Relaxed structures: MgZnGa4O8

One point defect at a time was put into MgZnGa4O8: Mg-on-Ga antisite (4-fold site); Ga vacancy (6-fold site); O interstitial. The perfect cell has 28 atoms. Its lattice was held, and the atoms relaxed.

A neutral Mg-on-Ga antisite (4-fold site) in MgZnGa4O8 (C2/m), 28-atom cell, spin-polarized, relaxed in r2SCAN:
28
Lattice="1.7111 -2.959 4.7625 1.7111 2.959 4.7625 -8.4041 2.959 4.7312" pbc="T T T"
O 0.091 0 3.522
O -2.578 1.538 3.471
Ga -1.69 0 4.09
Mg 0.038 2.959 5.417
O -1.727 0 5.981
O -4.118 1.521 5.968
O -6.8 2.959 5.998
O -1.817 2.959 6.036
O 0.992 -1.374 6.053
O 0.992 1.374 6.053
Zn 0.075 0 7.141
Ga -2.507 1.491 7.092
Zn -5.028 2.959 7.115
Ga 2.568 -1.451 7.173
Ga 2.568 1.451 7.173
O -3.27 0 8.227
O 1.828 0 8.234
O -0.867 1.421 8.234
O -5.932 1.527 8.268
O -3.263 2.959 8.257
O -5.932 4.391 8.268
Ga -5.06 0 8.864
Mg -1.652 0 9.501
Mg -6.671 2.959 9.515
Ga -3.276 2.959 10.139
O -2.407 1.438 10.731
O -5.024 2.959 10.75
Ga -0.796 1.468 11.855

A neutral Mg-on-Ga antisite (4-fold site) in MgZnGa4O8 (C2/m), 28-atom cell, spin-polarized, relaxed in PBEsol:
28
Lattice="1.7163 -2.9675 4.7697 1.7163 2.9675 4.7697 -8.4158 2.9675 4.7333" pbc="T T T"
O 0.094 0 3.525
O -2.583 1.543 3.485
Ga -1.692 0 4.092
Mg 0.045 2.967 5.427
O -1.72 0 5.996
O -4.122 1.528 5.983
O -6.795 2.967 5.998
O -1.818 2.967 6.049
O 0.998 -1.383 6.055
O 0.998 1.383 6.055
Zn 0.08 0 7.145
Ga -2.503 1.497 7.11
Zn -5.033 2.967 7.123
Ga 2.568 -1.457 7.17
Ga 2.568 1.457 7.17
O -3.268 0 8.242
O 1.831 0 8.24
O -0.866 1.425 8.255
O -5.94 1.534 8.267
O -3.273 2.967 8.271
O -5.94 4.4 8.267
Ga -5.067 0 8.865
Mg -1.647 0 9.517
Mg -6.685 2.967 9.523
Ga -3.276 2.967 10.159
O -2.406 1.439 10.753
O -5.029 2.967 10.755
Ga -0.786 1.471 11.88

A neutral Ga vacancy (6-fold site) in MgZnGa4O8 (C2/m), 28-atom cell, spin-polarized, relaxed in r2SCAN:
27
Lattice="1.7111 -2.959 4.7625 1.7111 2.959 4.7625 -8.4041 2.959 4.7312" pbc="T T T"
Ga -4.202 1.479 2.366
Ga 0.856 1.479 2.381
O -2.615 1.556 3.5
O 0.039 0.215 3.69
Ga -1.735 0.057 4.137
Mg -3.347 2.959 4.747
Mg 1.711 0 4.762
Ga 0.016 3.04 5.296
O 0.73 1.404 5.777
O 0.935 -1.441 6.018
O -1.736 0.008 6.039
O -4.111 1.487 5.982
O -6.755 2.961 6.041
O -1.739 2.975 5.997
Ga -2.491 1.479 7.128
Zn -5.093 2.882 7.102
Zn 0.112 0.077 7.154
O 1.773 -0.002 8.215
O -3.246 2.951 8.218
O -5.917 4.4 8.238
O -3.243 -0.016 8.259
O -0.871 1.472 8.274
O -5.712 1.555 8.479
Ga -4.998 -0.081 8.96
Ga -3.247 2.902 10.119
O -5.021 2.744 10.567
O -2.367 1.403 10.756

A neutral Ga vacancy (6-fold site) in MgZnGa4O8 (C2/m), 28-atom cell, spin-polarized, relaxed in PBEsol:
27
Lattice="1.7163 -2.9675 4.7697 1.7163 2.9675 4.7697 -8.4158 2.9675 4.7333" pbc="T T T"
Ga -4.208 1.484 2.367
Ga 0.858 1.484 2.385
O -2.606 1.57 3.491
O 0.046 0.173 3.617
Ga -1.713 0.054 4.124
Mg 1.716 0 4.77
Mg -3.35 2.967 4.752
Ga 0.052 2.996 5.397
O 0.835 1.42 5.924
O 0.937 -1.424 6.017
O -1.726 0.011 6.033
O -4.109 1.495 5.978
O -1.74 2.977 6.021
O -6.736 3.06 5.962
Ga -2.492 1.484 7.136
Zn -5.108 2.882 7.095
Zn 0.125 0.085 7.177
O -3.258 2.957 8.24
O 1.753 -0.092 8.311
O -3.243 -0.01 8.252
O -5.818 1.548 8.349
O -0.875 1.472 8.294
O -5.92 4.391 8.256
Ga -5.036 -0.028 8.876
Ga -3.271 2.913 10.149
O -5.029 2.794 10.656
O -2.377 1.398 10.782

A neutral O interstitial in MgZnGa4O8 (C2/m), 28-atom cell, relaxed in r2SCAN:
29
Lattice="1.7111 -2.959 4.7625 1.7111 2.959 4.7625 -8.4041 2.959 4.7312" pbc="T T T"
O 0.027 0 3.549
O -2.618 1.511 3.472
Ga -1.756 0 4.088
O -6.093 2.959 5.352
Ga 0.116 2.959 5.438
O -1.687 0 5.935
O -4.046 1.481 5.942
O -1.705 2.959 5.942
O 0.9 -1.39 6.007
O 0.9 1.39 6.007
O -7.302 2.959 6.091
Ga -2.441 1.481 7.029
Zn -0.015 0 7.123
Zn -4.96 2.959 7.085
Ga 2.466 -1.435 7.21
Ga 2.466 1.435 7.21
O -3.171 0 8.055
O -0.907 1.448 8.234
O -5.977 1.545 8.155
O -3.259 2.959 8.191
O -5.977 4.373 8.155
O 1.772 0 8.311
Ga -5.003 0 8.385
Mg -1.672 0 9.455
Mg -6.695 2.959 9.483
Ga -3.28 2.959 10.064
O -2.335 1.478 10.704
O -5.071 2.959 10.746
Ga -0.73 1.478 11.792

A neutral O interstitial in MgZnGa4O8 (C2/m), 28-atom cell, relaxed in PBEsol:
29
Lattice="1.7163 -2.9675 4.7697 1.7163 2.9675 4.7697 -8.4158 2.9675 4.7333" pbc="T T T"
O -2.62 1.518 3.479
O 0.032 0 3.555
Ga -1.757 0 4.09
O -6.108 2.967 5.351
Ga 0.125 2.967 5.452
O -1.685 0 5.943
O -1.705 2.967 5.948
O 0.903 -1.388 6.018
O 0.903 1.388 6.018
O -4.053 1.488 5.952
O -7.324 2.967 6.081
Ga -2.439 1.486 7.038
Zn -0.011 0 7.136
Zn -4.963 2.967 7.093
Ga 2.475 -1.44 7.221
Ga 2.475 1.44 7.221
O -3.167 0 8.067
O -0.903 1.449 8.248
O -5.981 1.554 8.159
O -3.26 2.967 8.2
O -5.981 4.381 8.159
O 1.777 0 8.326
Ga -5.006 0 8.38
Mg -1.671 0 9.471
Mg -6.7 2.967 9.493
Ga -3.279 2.967 10.08
O -2.337 1.479 10.722
O -5.075 2.967 10.758
Ga -0.723 1.481 11.808
